Relaxed structures: NbMoS2Se2

In NbMoS2Se2, every Nb atom was replaced by Ti, V or Re. Each began in the structure of NbMoS2Se2, and the atoms and the lattice relaxed within its symmetry.

TiMoS2Se2 (P3m1), relaxed in PBE+D3(BJ) (VASP):
{"group": "P3m1", "cell": {"a": 3.286, "c": 12.199}, "sites": [["Mo", "1a", 0, 0, 0.7455], ["S", "1a", 0, 0, 0.123], ["S", "1c", "2/3", "1/3", 0.6227], ["Se", "1a", 0, 0, 0.3823], ["Se", "1c", "2/3", "1/3", 0.8839], ["Ti", "1c", "2/3", "1/3", 0.2425]]}

VMoS2Se2 (P3m1), held on the lattice of NbMoS2Se2, spin-polarized, relaxed in PBE+D3(BJ) (VASP):
{"group": "P3m1", "cell": {"a": 3.287, "c": 12.272}, "sites": [["Mo", "1a", 0, 0, 0.7464], ["S", "1a", 0, 0, 0.128], ["S", "1c", "2/3", "1/3", 0.624], ["Se", "1a", 0, 0, 0.3756], ["Se", "1c", "2/3", "1/3", 0.8841], ["V", "1c", "2/3", "1/3", 0.2419]]}
